Relaxed structures: AlB2PAs2

Hydrostatic pressure was applied to AlB2PAs2. The atoms and the lattice relaxed at each pressure.

AlB2PAs2 (Imm2), relaxed in r2SCAN (VASP):
{"group": "Imm2", "cell": {"a": 3.52, "b": 10.556, "c": 5.096}, "sites": [["Al", "2b", 0, 0.5, 0.7361], ["As", "4d", 0, 0.3169, 0.0263], ["B", "4d", 0, 0.1654, 0.7592], ["P", "2a", 0, 0, 0.9429]]}

AlB2PAs2 (Imm2), at 5 GPa, relaxed in r2SCAN (VASP):
{"group": "Imm2", "cell": {"a": 3.469, "b": 10.424, "c": 5.036}, "sites": [["Al", "2b", 0, 0.5, 0.2628], ["As", "4d", 0, 0.3167, 0.9734], ["B", "4d", 0, 0.1656, 0.2412], ["P", "2a", 0, 0, 0.0579]]}

AlB2PAs2 (Imm2), at 5 GPa, relaxed in PBEsol (VASP):
{"group": "Imm2", "cell": {"a": 3.454, "b": 10.396, "c": 5.032}, "sites": [["Al", "2b", 0, 0.5, 0.2623], ["As", "4d", 0, 0.3157, 0.972], ["B", "4d", 0, 0.1657, 0.2415], ["P", "2a", 0, 0, 0.0606]]}

AlB2PAs2 (Imm2), at 10 GPa, relaxed in r2SCAN (VASP):
{"group": "Imm2", "cell": {"a": 3.425, "b": 10.31, "c": 4.984}, "sites": [["Al", "2b", 0, 0.5, 0.2619], ["As", "4d", 0, 0.3164, 0.9732], ["B", "4d", 0, 0.1658, 0.2416], ["P", "2a", 0, 0, 0.0586]]}

AlB2PAs2 (Imm2), at 10 GPa, relaxed in PBEsol (VASP):
{"group": "Imm2", "cell": {"a": 3.41, "b": 10.281, "c": 4.98}, "sites": [["Al", "2b", 0, 0.5, 0.7387], ["As", "4d", 0, 0.3154, 0.0282], ["B", "4d", 0, 0.1659, 0.7581], ["P", "2a", 0, 0, 0.9388]]}

AlB2PAs2 (Imm2), at 15 GPa, relaxed in r2SCAN (VASP):
{"group": "Imm2", "cell": {"a": 3.386, "b": 10.21, "c": 4.94}, "sites": [["Al", "2b", 0, 0.5, 0.739], ["As", "4d", 0, 0.3162, 0.027], ["B", "4d", 0, 0.1659, 0.7581], ["P", "2a", 0, 0, 0.9408]]}

AlB2PAs2 (Imm2), at 15 GPa, relaxed in PBEsol (VASP):
{"group": "Imm2", "cell": {"a": 3.372, "b": 10.178, "c": 4.935}, "sites": [["Al", "2b", 0, 0.5, 0.7396], ["As", "4d", 0, 0.3152, 0.0283], ["B", "4d", 0, 0.166, 0.7578], ["P", "2a", 0, 0, 0.9382]]}
